Relaxed structures from a DFT study of Cr on Al's site in AlAs (F-43m)

They can include metastable forms and reference structures, such as a clean host or a free molecule. Learned potentials proposed many of the starting structures, and made any amorphous part.

A periodic cell (Al26As27Cr, charge +3), relaxed in r2SCAN:
54
Lattice="-8.5181 0 8.5181 0 8.5181 8.5181 -8.5181 8.5181 0" pbc="T T T"
Al -2.874 2.889 0.064
Al -5.65 5.66 0.056
Al -2.866 0.053 2.868
Al -5.667 2.857 2.85
Al -0.058 2.88 2.866
Al -8.468 5.659 2.865
Al -2.851 5.683 2.855
Al -5.655 8.489 2.864
As -4.254 4.257 4.262
As -7.099 7.106 4.272
As -9.918 9.915 4.276
Al -5.649 0.055 5.649
Al -8.46 2.886 5.647
Al -2.872 8.489 5.648
Al -2.842 2.851 5.67
Al -11.345 5.692 5.693
Al -5.666 5.68 5.663
Al -0.052 5.66 5.65
Al -8.507 8.508 5.707
Al -5.699 11.352 5.696
As -7.111 4.289 7.11
As -9.938 7.103 7.099
As -4.274 7.109 7.1
As -12.755 9.917 7.114
As -7.099 9.935 7.1
As -9.922 12.753 7.111
Al -5.651 2.882 8.454
Al -8.518 5.715 8.52
Al -2.87 5.656 8.46
Al -11.328 8.512 8.529
Al -5.704 8.514 8.511
Al -8.514 11.327 8.521
Cr -8.512 16.983 8.525
As -15.725 9.854 9.819
As -9.926 4.288 9.929
As -12.761 7.108 9.939
As -7.098 7.106 9.939
As -9.936 9.938 9.937
As -4.276 9.918 9.925
As -7.105 12.754 9.931
As -9.893 15.668 9.88
As -12.783 12.775 9.951
Al -5.693 5.692 11.343
Al -8.526 8.516 11.331
Al -11.342 11.353 11.338
As -9.934 7.112 12.765
As -7.111 9.921 12.761
As -12.779 9.984 12.776
As -15.602 12.776 12.773
As -9.958 12.776 12.78
As -12.777 15.598 12.777
As -12.776 12.775 15.598
As -15.665 15.673 15.671
As -9.815 9.838 15.75

A periodic cell (Al26As27Cr, charge +3, atomic moments summing to 2.1 μB), relaxed in r2SCAN:
54
Lattice="-8.5181 0 8.5181 0 8.5181 8.5181 -8.5181 8.5181 0" pbc="T T T"
Al -2.834 2.853 0.039
Al -5.661 5.67 0.025
Al -5.671 2.864 2.848
Al -0.037 2.853 2.842
Al -2.86 0.021 2.858
Al -8.498 5.67 2.854
As -4.257 4.271 4.261
As -7.105 7.1 4.255
As -9.95 9.934 4.263
Al -5.658 0.021 5.66
Al -8.482 2.854 5.68
Al -2.844 2.858 5.673
Al -11.355 5.673 5.681
Al -5.676 5.713 5.672
Al -0.024 5.669 5.664
Al -8.533 8.541 5.678
Al -5.683 11.364 5.684
As -7.092 4.278 7.09
As -9.943 7.077 7.094
As -4.261 7.103 7.1
As -12.77 9.935 7.085
As -7.104 9.914 7.103
As -9.937 12.761 7.096
Al -5.678 2.854 8.476
Al -8.516 5.701 8.519
Al -2.858 5.668 8.488
Al -11.357 8.541 8.504
Al -5.678 8.543 8.533
Al -8.518 11.372 8.518
Cr -8.511 16.987 8.528
As -9.943 4.277 9.947
As -12.776 7.099 9.935
As -7.092 7.08 9.943
As -15.646 9.934 9.905
As -9.932 9.914 9.933
As -12.779 12.753 9.935
As -7.098 12.761 9.94
As -9.946 15.613 9.937
As -4.265 9.938 9.951
Al -11.358 5.713 11.364
Al -5.682 5.672 11.355
Al -14.198 8.534 11.355
Al -8.502 8.543 11.359
Al -11.353 11.364 11.352
As -9.931 7.103 12.78
As -12.776 9.931 12.779
As -7.085 9.937 12.773
As -15.616 12.754 12.776
As -9.938 12.75 12.779
As -12.777 15.585 12.777
Al -11.351 8.535 14.203
As -12.774 12.749 15.62
As -15.613 15.615 15.615
As -9.898 9.923 15.658

A periodic cell (Al26As27Cr, charge +1, atomic moments summing to 2.1 μB), relaxed in r2SCAN:
54
Lattice="-8.5181 0 8.5181 0 8.5181 8.5181 -8.5181 8.5181 0" pbc="T T T"
Al -2.848 2.835 0.029
Al -5.663 5.652 0.023
Al -0.044 2.84 2.829
Al -2.854 5.679 2.837
Al -5.681 8.5 2.837
Al -2.87 0.033 2.851
Al -8.501 5.652 2.856
As -4.267 4.26 4.252
As -7.109 7.101 4.256
As -9.946 9.935 4.26
Al -0.039 5.657 5.646
Al -5.668 0.033 5.65
Al -8.494 2.835 5.674
Al -2.849 2.842 5.668
Al -5.683 5.68 5.663
Al -8.529 8.511 5.679
Al -2.85 8.501 5.67
Al -5.692 11.339 5.675
As -7.106 4.272 7.086
As -9.946 7.094 7.091
As -4.277 7.103 7.089
As -12.774 9.935 7.089
As -7.112 9.932 7.092
As -9.944 12.768 7.092
Al -5.687 2.841 8.47
Al -8.527 5.681 8.51
Al -2.873 5.657 8.476
Al -11.357 8.511 8.508
Al -5.697 8.513 8.511
Al -8.528 11.344 8.51
Cr -8.521 16.964 8.518
As -9.95 4.272 9.931
As -12.779 7.101 9.929
As -7.111 7.097 9.927
As -15.658 9.912 9.892
As -9.946 9.932 9.927
As -4.283 9.935 9.931
As -12.793 12.76 9.936
As -7.111 12.766 9.928
As -9.96 15.607 9.939
Al -5.701 5.671 11.336
Al -8.527 8.513 11.341
Al -11.361 11.34 11.346
Al -5.686 11.362 11.354
As -9.947 7.102 12.762
As -12.784 9.94 12.771
As -7.107 9.935 12.758
As -15.619 12.759 12.762
As -9.953 12.757 12.779
As -12.787 15.589 12.769
Al -11.356 14.185 14.2
As -12.778 12.756 15.602
As -15.614 15.607 15.599
As -9.905 9.905 15.653

A periodic cell (Al26As27Cr, charge -1, atomic moments summing to 3.2 μB), relaxed in r2SCAN:
54
Lattice="-8.5181 0 8.5181 0 8.5181 8.5181 -8.5181 8.5181 0" pbc="T T T"
Cr -8.513 8.513 0.009
As -9.931 9.945 4.246
As -4.259 4.259 4.259
As -7.094 7.101 4.252
Al -5.678 5.685 5.681
Al -8.514 8.519 5.668
Al -11.364 11.341 5.676
Al -8.513 14.184 5.677
As -7.099 4.268 7.099
As -9.94 7.112 7.098
As -4.245 7.101 7.094
As -12.797 9.943 7.106
As -7.092 9.938 7.095
As -9.944 12.762 7.091
Al -8.518 5.685 8.519
Al -11.373 8.519 8.522
Al -5.662 8.518 8.515
Al -14.212 11.366 8.55
Al -8.518 11.353 8.518
Al -11.353 14.186 8.523
Al -5.683 14.187 8.51
As -9.937 4.268 9.938
As -12.792 7.102 9.942
As -7.095 7.111 9.939
As -9.943 9.938 9.942
As -4.24 9.944 9.93
As -12.777 12.784 9.941
As -7.093 12.763 9.944
As -9.927 15.557 9.934
As -15.596 9.974 9.968
Al -14.21 8.554 11.35
Al -17.006 11.37 11.349
Al -11.326 17.021 11.33
Al -11.359 5.685 11.354
Al -8.521 8.518 11.369
Al -5.673 11.342 11.359
Al -11.365 11.36 11.368
Al -14.193 14.2 11.36
Al -8.523 14.185 11.359
As -9.942 7.099 12.784
As -12.774 9.934 12.779
As -7.105 9.945 12.79
As -15.61 12.785 12.777
As -9.941 12.784 12.78
As -12.776 15.634 12.777
Al -11.34 8.553 14.208
Al -14.186 11.36 14.189
Al -8.549 11.366 14.209
Al -11.36 14.199 14.195
Al -14.228 17.02 14.224
As -9.952 9.968 15.593
As -12.774 12.784 15.614
As -15.63 15.559 15.62
Al -11.339 11.363 17.003

A periodic cell (Al26As27Cr, charge -3), relaxed in r2SCAN:
54
Lattice="-8.5181 0 8.5181 0 8.5181 8.5181 -8.5181 8.5181 0" pbc="T T T"
Al -5.707 8.522 2.836
As -4.246 4.244 4.271
As -7.083 7.077 4.275
As -9.924 9.932 4.269
Al -5.676 5.658 5.71
Al -8.499 8.505 5.683
Al -11.344 11.333 5.703
As -7.089 4.221 7.107
As -9.928 7.088 7.117
As -4.237 7.079 7.108
As -12.789 9.928 7.111
As -7.082 9.944 7.103
As -9.926 12.786 7.097
Cr -8.57 0.093 8.477
Al -8.505 5.639 8.53
Al -11.367 8.507 8.537
Al -5.655 8.51 8.518
Al -8.504 11.372 8.531
Al -14.219 11.311 8.595
Al -11.286 14.235 8.577
As -12.788 7.085 9.949
As -7.087 7.091 9.94
As -15.646 9.825 9.917
As -9.936 9.942 9.95
As -4.23 9.926 9.946
As -12.759 12.778 9.938
As -9.803 15.683 9.871
As -9.928 4.221 9.951
As -7.082 12.783 9.964
Al -11.343 5.662 11.347
Al -16.964 11.304 11.346
Al -8.543 14.226 11.344
Al -11.294 16.968 11.334
Al -8.513 8.509 11.369
Al -5.668 11.33 11.362
Al -11.36 11.357 11.389
Al -14.18 14.172 11.367
As -9.925 7.074 12.776
As -12.769 9.908 12.781
As -7.088 9.926 12.789
As -15.606 12.773 12.781
As -9.931 12.784 12.789
As -12.768 15.618 12.785
Al -11.327 8.496 14.203
Al -8.544 11.326 14.204
Al -14.17 11.355 14.187
Al -16.971 14.232 14.239
Al -11.356 14.172 14.205
Al -14.238 16.965 14.248
As -9.961 9.908 15.577
As -12.78 12.786 15.63
As -15.718 15.69 15.729
Al -11.342 11.334 16.998
Al -14.246 14.232 17.006

A periodic cell (Al26As27Cr, charge -3, atomic moments summing to 3.5 μB), relaxed in r2SCAN:
54
Lattice="-8.5181 0 8.5181 0 8.5181 8.5181 -8.5181 8.5181 0" pbc="T T T"
As -7.096 7.103 4.246
As -4.26 4.263 4.259
As -9.934 9.944 4.252
Al -5.687 5.682 5.686
Al -8.509 8.513 5.67
Al -11.35 11.348 5.686
As -7.096 4.255 7.096
As -9.935 7.11 7.103
As -4.244 7.1 7.096
As -12.788 9.943 7.1
As -7.091 9.95 7.093
As -9.937 12.789 7.098
Cr -8.521 0.016 8.523
Al -8.516 5.664 8.52
Al -11.368 8.513 8.527
Al -5.667 8.512 8.511
Al -8.517 11.358 8.519
Al -14.215 11.342 8.562
Al -11.336 14.204 8.557
As -9.939 4.255 9.942
As -12.793 7.101 9.939
As -7.099 7.111 9.935
As -9.943 9.95 9.945
As -4.247 9.943 9.937
As -12.78 12.785 9.934
As -7.098 12.79 9.937
As -15.589 9.968 9.965
As -9.957 15.593 9.959
Al -14.217 8.555 11.34
Al -16.99 11.341 11.342
Al -8.555 14.207 11.34
Al -11.337 16.998 11.343
Al -11.351 5.681 11.351
Al -8.525 8.512 11.369
Al -5.686 11.348 11.35
Al -11.367 11.359 11.374
Al -14.197 14.186 11.357
As -9.94 7.1 12.79
As -12.776 9.931 12.778
As -7.1 9.944 12.786
As -15.619 12.787 12.772
As -9.931 12.786 12.783
As -12.776 15.621 12.777
Al -11.336 8.554 14.214
Al -8.562 11.339 14.215
Al -14.184 11.359 14.183
Al -16.996 14.205 14.215
Al -11.355 14.185 14.197
Al -14.215 16.997 14.213
As -9.964 9.966 15.588
As -12.773 12.784 15.622
As -15.601 15.598 15.597
Al -11.336 11.34 16.992
Al -14.219 14.207 16.995

A periodic cell (Al26As27Cr, charge -2, atomic moments summing to 3.6 μB), relaxed in r2SCAN:
54
Lattice="-8.5181 0 8.5181 0 8.5181 8.5181 -8.5181 8.5181 0" pbc="T T T"
As -7.103 7.103 4.247
As -9.943 9.946 4.247
As -4.26 4.266 4.258
Al -5.685 5.692 5.683
Al -8.52 8.522 5.665
Al -11.353 11.357 5.684
As -7.095 4.253 7.095
As -9.939 7.1 7.097
As -4.247 7.101 7.102
As -12.79 9.946 7.092
As -7.095 9.943 7.096
As -9.939 12.794 7.096
Al -8.518 5.665 8.518
Al -11.372 8.522 8.515
Al -5.664 8.521 8.522
Al -8.518 11.371 8.518
Cr -8.518 17.023 8.525
Al -14.216 11.34 8.559
Al -11.341 14.211 8.561
As -9.94 4.252 9.943
As -12.79 7.103 9.933
As -7.097 7.099 9.94
As -9.941 9.943 9.94
As -4.245 9.945 9.944
As -12.781 12.777 9.931
As -7.097 12.794 9.937
As -15.597 9.961 9.956
As -9.967 15.593 9.968
Al -14.219 8.562 11.336
Al -16.993 11.339 11.339
Al -8.56 14.212 11.342
Al -11.345 16.997 11.347
Al -11.353 5.692 11.351
Al -8.515 8.521 11.371
Al -11.37 11.363 11.374
Al -5.685 11.357 11.351
Al -14.19 14.184 11.364
As -9.934 7.101 12.788
As -12.775 9.923 12.779
As -7.093 9.944 12.789
As -15.621 12.777 12.774
As -9.928 12.775 12.784
As -12.777 15.618 12.778
Al -11.332 8.56 14.221
Al -8.559 11.336 14.218
Al -14.18 11.363 14.184
Al -16.992 14.213 14.213
Al -11.362 14.182 14.191
Al -14.209 16.997 14.208
As -9.951 9.956 15.601
As -12.77 12.775 15.626
As -15.59 15.596 15.589
Al -11.334 11.336 16.994
Al -14.213 14.213 16.992

A periodic cell (Al63As64Cr, charge +1, atomic moments summing to 2.1 μB), relaxed in r2SCAN:
128
Lattice="-11.3574 0 11.3574 0 11.3574 11.3574 -11.3574 11.3574 0" pbc="T T T"
Al -2.843 2.845 0.027
Al -5.677 5.676 0.013
Al -8.505 8.507 0.024
Al -5.685 2.846 2.845
Al -0.026 2.846 2.842
Al -8.514 5.677 2.845
Al -2.845 5.686 2.845
Al -5.675 8.516 2.844
Al -8.513 11.34 2.844
Al -2.853 0.03 2.852
Al -11.335 8.507 2.852
As -4.26 4.263 4.259
As -7.099 7.102 4.259
As -9.939 9.942 4.266
As -12.776 12.778 4.269
Al -5.679 0.015 5.679
Al -8.513 2.846 5.674
Al -2.845 2.846 5.683
Al -11.346 5.676 5.681
Al -5.679 5.682 5.678
Al -0.013 5.676 5.677
Al -14.194 8.517 5.686
Al -8.514 8.516 5.682
Al -2.844 8.516 5.674
Al -11.357 11.357 5.691
Al -5.679 11.351 5.679
Al -8.52 14.193 5.679
As -7.099 4.263 7.098
As -9.939 7.104 7.1
As -4.26 7.102 7.098
As -12.779 9.939 7.101
As -7.102 9.941 7.1
As -15.614 12.779 7.1
As -9.937 12.781 7.1
As -12.78 15.616 7.1
Al -8.506 0.03 8.505
Al -11.332 2.845 8.515
Al -5.674 2.846 8.511
Al -14.193 5.678 8.522
Al -8.514 5.686 8.512
Al -2.845 5.677 8.512
Al -17.029 8.517 8.521
Al -11.357 8.521 8.521
Al -5.684 8.516 8.513
Al -0.024 8.508 8.505
Al -2.844 11.339 8.514
Al -14.195 11.36 8.52
Al -8.521 11.357 8.52
Al -11.36 14.196 8.519
Al -5.679 14.193 8.52
Al -8.519 17.03 8.519
As -9.939 4.272 9.938
As -12.779 7.102 9.936
As -7.102 7.104 9.938
As -15.614 9.939 9.936
As -9.94 9.941 9.938
As -4.269 9.942 9.937
As -18.444 12.778 9.938
As -12.777 12.779 9.938
As -7.102 12.781 9.936
As -15.614 15.616 9.935
As -9.937 15.616 9.936
As -12.776 18.449 9.938
Al -8.514 2.847 11.328
Al -5.68 5.677 11.343
Al -2.854 8.508 11.331
Al -11.358 5.693 11.357
Al -14.194 8.521 11.358
Al -8.521 8.522 11.356
Al -17.023 11.357 11.358
Al -11.358 11.359 11.357
Al -5.692 11.358 11.357
Al -14.195 14.196 11.356
Al -8.52 14.196 11.359
Al -11.358 17.024 11.358
Cr -11.357 22.69 11.36
As -12.777 4.272 12.776
As -15.614 7.104 12.777
As -9.937 7.103 12.778
As -18.448 9.942 12.777
As -12.777 9.941 12.776
As -7.102 9.939 12.778
As -21.319 12.76 12.751
As -15.614 12.781 12.778
As -9.939 12.779 12.777
As -4.271 12.778 12.776
As -18.461 15.612 12.777
As -12.779 15.616 12.778
As -7.102 15.616 12.779
As -9.94 18.449 12.776
As -15.617 18.456 12.78
As -12.775 21.305 12.771
Al -8.522 5.68 14.193
Al -11.359 8.522 14.194
Al -5.687 8.518 14.193
Al -14.195 11.357 14.194
Al -8.521 11.36 14.194
Al -17.035 14.193 14.195
Al -11.356 14.196 14.195
Al -14.196 17.03 14.196
As -12.777 7.103 15.614
As -15.614 9.94 15.614
As -9.937 9.939 15.613
As -18.46 12.778 15.612
As -12.779 12.781 15.614
As -7.101 12.779 15.614
As -21.295 15.612 15.611
As -15.618 15.615 15.619
As -9.937 15.616 15.614
As -18.458 18.453 15.615
As -12.781 18.455 15.617
As -15.617 21.289 15.616
Al -8.522 8.518 17.029
Al -11.359 11.358 17.023
Al -14.195 14.193 17.037
Al -17.037 17.035 17.036
As -12.777 9.942 18.447
As -9.939 12.778 18.445
As -15.612 12.778 18.46
As -18.454 15.615 18.454
As -12.777 15.611 18.462
As -21.292 18.456 18.456
As -15.615 18.452 18.457
As -18.457 21.289 18.456
As -12.751 12.756 21.322
As -15.611 15.611 21.296
As -18.455 18.455 21.292
As -21.3 21.306 21.3

A periodic cell (Al63As64Cr, charge -1, atomic moments summing to 3.2 μB), relaxed in r2SCAN:
128
Lattice="-11.3574 0 11.3574 0 11.3574 11.3574 -11.3574 11.3574 0" pbc="T T T"
As -9.935 9.937 4.25
As -12.768 12.781 4.242
As -4.257 4.258 4.256
As -7.099 7.097 4.258
Al -5.679 5.676 5.678
Al -8.522 8.524 5.674
Al -11.355 11.357 5.664
Al -14.192 14.185 5.668
As -7.101 4.258 7.1
As -9.937 7.099 7.096
As -4.26 7.097 7.098
As -12.776 9.943 7.095
As -7.093 9.938 7.095
As -15.621 12.777 7.096
As -9.937 12.776 7.094
As -12.779 15.612 7.09
Al -14.199 5.682 8.515
Al -8.523 5.678 8.523
Al -11.358 8.519 8.514
Al -5.671 8.524 8.523
Al -14.2 11.356 8.516
Al -8.513 11.358 8.514
Al -17.051 14.184 8.525
Al -11.355 14.196 8.514
Al -14.2 17.025 8.516
Al -11.351 19.864 8.518
As -9.938 4.261 9.938
As -12.777 7.104 9.938
As -7.095 7.1 9.937
As -15.622 9.944 9.94
As -9.937 9.94 9.937
As -4.244 9.938 9.934
As -18.478 12.78 9.947
As -12.779 12.778 9.937
As -7.093 12.776 9.937
As -15.626 15.611 9.936
As -9.937 15.615 9.937
As -12.784 18.442 9.929
Al -8.529 19.869 11.348
Cr -11.36 0.023 11.361
Al -11.357 5.675 11.358
Al -14.202 8.519 11.357
Al -8.513 8.519 11.358
Al -17.055 11.357 11.36
Al -11.357 11.358 11.357
Al -5.66 11.356 11.354
Al -19.889 14.205 11.391
Al -14.202 14.196 11.359
Al -8.513 14.196 11.355
Al -17.035 17.036 11.363
Al -11.358 17.038 11.357
Al -14.188 19.867 11.365
As -12.776 4.261 12.777
As -15.621 7.1 12.777
As -9.938 7.104 12.777
As -18.472 9.939 12.779
As -12.779 9.94 12.778
As -7.093 9.943 12.775
As -21.266 12.819 12.818
As -15.622 12.776 12.777
As -9.937 12.778 12.778
As -4.237 12.779 12.767
As -18.447 15.631 12.779
As -12.779 15.615 12.778
As -7.09 15.611 12.778
As -9.932 18.442 12.784
As -15.621 18.45 12.774
As -12.756 21.236 12.766
Al -14.193 5.678 14.191
Al -17.045 8.525 14.191
Al -11.357 8.519 14.2
Al -19.885 11.389 14.192
Al -14.202 11.358 14.201
Al -8.515 11.356 14.199
Al -22.683 14.21 14.193
Al -17.042 14.198 14.201
Al -11.36 14.196 14.201
Al -5.665 14.184 14.189
Al -19.872 17.04 14.2
Al -14.199 17.038 14.199
Al -8.516 17.025 14.197
Al -17.03 19.875 14.194
Al -11.364 19.863 14.196
Al -14.156 22.693 14.16
As -12.778 7.099 15.618
As -15.622 9.938 15.619
As -9.939 9.943 15.62
As -18.448 12.776 15.626
As -12.778 12.776 15.62
As -7.094 12.776 15.618
As -21.291 15.634 15.629
As -15.617 15.617 15.617
As -9.937 15.612 15.623
As -12.776 18.448 15.624
As -18.453 18.465 15.618
As -15.606 21.302 15.607
Al -14.194 8.523 17.04
Al -17.036 11.369 17.036
Al -19.871 14.198 17.032
Al -14.2 14.198 17.041
Al -8.523 14.185 17.046
Al -22.71 17.037 17.037
Al -17.036 17.038 17.037
Al -11.362 17.036 17.035
Al -19.878 19.875 17.041
Al -14.194 19.874 17.032
Al -17.036 22.707 17.036
Al -11.36 11.356 17.051
As -15.624 12.775 18.447
As -12.78 15.633 18.444
As -21.296 18.448 18.448
As -12.781 9.936 18.464
As -9.947 12.781 18.471
As -18.454 15.617 18.456
As -15.619 18.464 18.455
As -18.466 21.302 18.466
Al -14.186 11.387 19.881
Al -17.029 14.197 19.872
Al -11.388 14.209 19.88
Al -19.873 17.038 19.874
Al -17.042 19.875 19.878
Al -19.917 22.693 19.912
As -12.806 12.818 21.253
As -15.625 15.631 21.293
As -18.452 18.451 21.298
As -21.319 21.24 21.306
Al -14.182 14.204 22.68
Al -17.037 17.037 22.708

A periodic cell (Al63As64Cr, charge -2, atomic moments summing to 3.6 μB), relaxed in r2SCAN:
128
Lattice="-11.3574 0 11.3574 0 11.3574 11.3574 -11.3574 11.3574 0" pbc="T T T"
Cr -0.008 0.01 0.003
As -9.941 9.938 4.243
As -12.781 12.779 4.244
As -4.258 4.261 4.258
As -7.101 7.103 4.257
Al -5.679 5.682 5.678
Al -8.529 8.53 5.669
Al -11.36 11.357 5.656
Al -14.187 14.188 5.67
As -7.099 4.261 7.099
As -9.937 7.096 7.094
As -4.257 7.103 7.1
As -12.777 9.94 7.094
As -7.094 9.939 7.094
As -15.62 12.78 7.094
As -9.941 12.776 7.093
As -12.778 15.623 7.094
Al -8.528 5.672 8.528
Al -11.361 8.513 8.514
Al -5.669 8.53 8.529
Al -14.201 11.355 8.513
Al -8.513 11.36 8.513
Al -17.044 14.188 8.527
Al -11.355 14.201 8.513
Al -14.186 17.047 8.528
As -9.935 4.246 9.936
As -12.774 7.094 9.94
As -7.094 7.097 9.937
As -15.62 9.94 9.938
As -9.936 9.937 9.937
As -4.243 9.937 9.941
As -18.47 12.779 9.933
As -12.778 12.779 9.936
As -7.093 12.775 9.941
As -15.62 15.623 9.936
As -9.939 15.621 9.939
As -12.777 18.473 9.938
Al -11.357 5.654 11.358
Al -14.201 8.513 11.354
Al -8.513 8.513 11.361
Al -17.059 11.357 11.355
Al -11.357 11.357 11.358
Al -5.655 11.357 11.36
Al -19.892 14.178 11.394
Al -14.202 14.201 11.36
Al -8.512 14.201 11.355
Al -17.037 17.035 11.372
Al -11.357 17.058 11.357
Al -14.179 19.89 11.399
As -12.778 4.245 12.779
As -15.621 7.096 12.778
As -9.939 7.094 12.775
As -18.472 9.938 12.773
As -12.778 9.937 12.778
As -7.094 9.939 12.777
As -21.266 12.806 12.805
As -15.621 12.775 12.774
As -9.936 12.779 12.779
As -4.244 12.778 12.781
As -18.45 15.623 12.772
As -12.775 15.621 12.775
As -7.094 15.623 12.778
As -15.626 18.447 12.775
As -9.938 18.473 12.776
As -12.806 21.268 12.806
Al -14.186 5.671 14.187
Al -17.046 8.53 14.185
Al -11.354 8.513 14.202
Al -19.895 11.393 14.177
Al -14.201 11.36 14.202
Al -8.513 11.354 14.202
Al -22.677 14.177 14.179
Al -17.046 14.197 14.2
Al -11.36 14.201 14.202
Al -5.67 14.188 14.187
Al -19.873 17.025 14.199
Al -14.201 17.041 14.202
Al -8.529 17.047 14.186
Al -17.03 19.868 14.201
Al -11.398 19.891 14.179
Al -14.181 22.673 14.182
As -12.777 7.096 15.621
As -15.621 9.938 15.621
As -9.937 9.939 15.621
As -18.449 12.772 15.622
As -12.773 12.775 15.622
As -7.094 12.78 15.62
As -21.3 15.623 15.622
As -15.615 15.611 15.617
As -9.937 15.623 15.62
As -12.775 18.447 15.626
As -18.457 18.452 15.616
As -15.626 21.297 15.626
Al -14.185 8.53 17.045
Al -17.036 11.376 17.036
Al -19.872 14.196 17.026
Al -14.198 14.196 17.048
Al -8.527 14.188 17.044
Al -22.699 17.035 17.036
Al -17.035 17.03 17.037
Al -11.373 17.035 17.038
Al -19.871 19.869 17.042
Al -14.2 19.868 17.03
Al -17.036 22.702 17.037
Al -11.354 11.356 17.059
As -21.296 18.447 18.447
As -18.446 21.296 18.447
As -12.773 9.937 18.471
As -15.621 12.771 18.451
As -9.932 12.778 18.47
As -18.456 15.611 18.457
As -12.77 15.622 18.451
As -15.613 18.452 18.458
Al -14.177 11.391 19.895
Al -17.025 14.196 19.874
Al -11.392 14.177 19.893
Al -19.87 17.041 19.871
Al -14.197 17.024 19.875
Al -22.672 19.892 19.894
Al -17.041 19.868 19.872
Al -19.891 22.673 19.891
As -12.806 12.808 21.264
As -15.621 15.622 21.301
As -18.446 18.447 21.297
As -21.27 21.273 21.27
Al -14.178 14.177 22.679
Al -17.035 17.035 22.699
Al -19.894 19.892 22.672

A periodic cell (Al63As64Cr, atomic moments summing to 2.7 μB), relaxed in r2SCAN:
128
Lattice="-11.3574 0 11.3574 0 11.3574 11.3574 -11.3574 11.3574 0" pbc="T T T"
Al -5.68 5.68 0
Al -2.833 0.006 2.834
Al -8.518 5.683 2.839
Al -2.83 5.654 2.831
Al -11.347 8.535 2.841
Al -5.666 8.506 2.84
Al -11.338 14.175 2.841
Al -8.467 11.345 2.891
As -4.259 4.251 4.259
As -7.095 7.098 4.262
As -9.925 9.934 4.275
As -12.772 12.775 4.262
Al -5.679 0.011 5.678
Al -11.358 5.68 5.677
Al -5.678 5.674 5.679
Al 0 5.68 5.679
Al -14.189 8.519 5.682
Al -8.518 8.506 5.691
Al -2.837 8.508 5.669
Al -5.678 11.346 5.678
Al -11.352 11.354 5.684
Al -14.191 14.197 5.681
Al -8.511 14.194 5.683
As -7.098 4.251 7.097
As -9.937 7.086 7.108
As -4.261 7.099 7.096
As -12.772 9.938 7.105
As -7.099 9.932 7.1
As -15.613 12.781 7.102
As -9.935 12.779 7.101
As -12.775 15.62 7.102
Al -8.525 0.007 8.523
Al -8.526 5.654 8.526
Al -2.837 5.685 8.518
Al -17.034 8.52 8.525
Al -11.357 8.509 8.522
Al -5.687 8.509 8.519
Al -14.193 11.358 8.522
Al -8.516 11.355 8.517
Al -2.89 11.353 8.465
Al -17.034 14.197 8.524
Al -11.355 14.198 8.52
Al -8.522 17.044 8.523
As -9.945 4.226 9.943
As -12.775 7.087 9.94
As -7.108 7.087 9.935
As -15.61 9.938 9.943
As -9.938 9.936 9.936
As -4.27 9.939 9.926
As -18.453 12.775 9.942
As -12.774 12.78 9.94
As -7.1 12.78 9.935
As -15.612 15.62 9.938
As -9.94 15.623 9.941
As -12.778 18.467 9.936
Al -2.835 8.54 11.348
Cr -11.366 0.09 11.354
Al -11.358 5.657 11.357
Al -5.679 5.679 11.355
Al -19.876 8.537 11.368
Al -14.193 8.51 11.358
Al -8.522 8.511 11.355
Al -17.032 11.354 11.363
Al -11.357 11.354 11.357
Al -5.683 11.356 11.352
Al -19.877 14.173 11.376
Al -14.194 14.198 11.359
Al -8.519 14.199 11.355
Al -11.357 17.048 11.358
As -12.77 4.226 12.77
As -15.606 7.086 12.778
As -9.941 7.089 12.773
As -18.44 9.934 12.79
As -12.778 9.936 12.777
As -7.105 9.939 12.771
As -21.234 12.723 12.841
As -15.614 12.779 12.778
As -9.941 12.781 12.774
As -4.258 12.775 12.77
As -18.452 15.615 12.782
As -12.774 15.624 12.774
As -7.101 15.62 12.776
As -15.611 18.465 12.771
As -9.935 18.465 12.78
As -12.749 21.315 12.761
Al -11.359 8.511 14.192
Al -5.682 8.521 14.189
Al -14.198 11.355 14.198
Al -8.521 11.359 14.193
Al -17.033 14.193 14.203
Al -11.36 14.199 14.195
Al -5.678 14.196 14.189
Al -19.875 17.035 14.198
Al -14.191 17.044 14.193
As -12.778 7.087 15.607
As -15.615 9.932 15.616
As -9.943 9.939 15.609
As -18.429 12.781 15.643
As -12.78 12.781 15.614
As -7.102 12.783 15.612
As -21.289 15.615 15.622
As -15.613 15.626 15.609
As -9.939 15.62 15.613
As -18.453 18.459 15.617
As -12.771 18.464 15.612
As -15.616 21.293 15.616
Al -8.524 8.52 17.03
Al -11.362 11.356 17.03
Al -14.204 14.197 17.032
Al -8.525 14.196 17.034
Al -17.036 17.035 17.036
As -12.788 9.938 18.442
As -15.645 12.784 18.426
As -12.782 15.62 18.446
As -9.944 12.776 18.454
As -18.462 15.627 18.46
As -21.299 18.466 18.46
As -15.62 18.461 18.454
As -18.457 21.293 18.455
Al -11.365 8.54 19.878
Al -17.04 14.196 19.868
Al -11.382 14.18 19.869
Al -14.2 17.034 19.872
As -12.844 12.741 21.224
As -15.625 15.62 21.289
As -18.461 18.465 21.301
As -21.315 21.318 21.322
Al -14.2 14.18 22.689
